Relaxed structures: Al3InSb4

In Al3InSb4, one Sb atom in 16 was replaced by P, As or Sn. All runs used one cell of 32 atoms, in which the atoms and the lattice relaxed.

P substituting for Sb in Al3InSb4 (P-43m), 1 in 16, relaxed in PBEsol (VASP):
{"group": "R3m", "cell": {"a": 17.548, "c": 10.759}, "sites": [["Al", "9b", 0.0829, 0.1659, 0.6682], ["Al", "9b", 0.1522, 0.0761, 0.3271], ["Al", "18c", 0.0016, 0.2517, 0.0007], ["In", "3a", 0, 0, 0.0177], ["In", "9b", 0.1673, 0.3347, 0.3308], ["P", "3a", 0, 0, 0.2582], ["Sb", "9b", 0.085, 0.1701, 0.9173], ["Sb", "9b", 0.1592, 0.0796, 0.5763], ["Sb", "9b", 0.1668, 0.3336, 0.5909], ["Sb", "18c", 0.0899, 0.4174, 0.9147]]}

As substituting for Sb in Al3InSb4 (P-43m), 1 in 16, relaxed in PBEsol (VASP):
{"group": "R3m", "cell": {"a": 17.593, "c": 10.782}, "sites": [["Al", "9b", 0.0831, 0.1662, 0.6677], ["Al", "9b", 0.157, 0.0785, 0.3292], ["Al", "18c", 0.0011, 0.2511, 0.0004], ["As", "3a", 0, 0, 0.2584], ["In", "3a", 0, 0, 0.0121], ["In", "9b", 0.1671, 0.3343, 0.3316], ["Sb", "9b", 0.0853, 0.1707, 0.9163], ["Sb", "9b", 0.1599, 0.08, 0.5778], ["Sb", "9b", 0.1668, 0.3335, 0.5909], ["Sb", "18c", 0.0885, 0.4163, 0.9144]]}

Sn substituting for Sb in Al3InSb4 (P-43m), 1 in 16, relaxed in PBEsol (VASP):
{"group": "R3m", "cell": {"a": 17.692, "c": 10.822}, "sites": [["Al", "9b", 0.083, 0.166, 0.6659], ["Al", "9b", 0.1658, 0.0829, 0.3314], ["Al", "18c", 0.0839, 0.4172, 0.6662], ["In", "3a", 0, 0, 0.0084], ["In", "9b", 0.0009, 0.5005, 0.0001], ["Sb", "9b", 0.0002, 0.5001, 0.2582], ["Sb", "9b", 0.0852, 0.1705, 0.9136], ["Sb", "9b", 0.1624, 0.0812, 0.5801], ["Sb", "18c", 0.0857, 0.4134, 0.9139], ["Sn", "3a", 0, 0, 0.263]]}
